HfTiVTe6 (P3m1)

HfTiVTe6 was built from HfZrVSe6 (P3m1; itself made from HfSe2 by substitution) by replacing Se by Te, then replacing Zr by Ti.

GPAW relaxed the cell in PBE+D3(BJ), with GPAW's PBE PAW data sets, plane waves to 550 eV, Gaussian smearing of 0.1 eV, D3(BJ) dispersion.

Computing times, on virtual CPUs of a shared server
Method | k-points | One run
PBE+D3(BJ) (GPAW) | 10×10×2 | 2.9 min on 8 CPUs
One run is the wall time to compute the 9-atom cell from scratch, at fixed geometry with those k-points, plus any analysis of its bands, orbitals and charges, which differs between methods.

A machine-learned potential finds that this structure, once disturbed, distorts and gains at least 7 meV per atom. The density of states is a broadened average over interpolated bands, and can be 20% or more from the value at the Fermi level itself. The spins were started parallel, and another order may lie lower.

Trigonal, P3m1 (No. 156), with a = 3.731 Å, c = 19.110 Å
V 1a (0, 0, 0.9967)
Te 1c (2/3, 1/3, 0.2341), 1b (1/3, 2/3, 0.0821), 1c (2/3, 1/3, 0.5821), 1b (1/3, 2/3, 0.4290), 1c (2/3, 1/3, 0.9111), 1b (1/3, 2/3, 0.7615)
Ti 1a (0, 0, 0.6717)
Hf 1a (0, 0, 0.3316)

Property | PBE+D3(BJ)
Formation energy (eV/atom) | −0.594
Spin moment per atom (μB) | 0.13
Volume per atom (Å³) | 25.60
Density of states at E_F (states/eV per atom) | 0.52

It has no band gap in PBE+D3(BJ).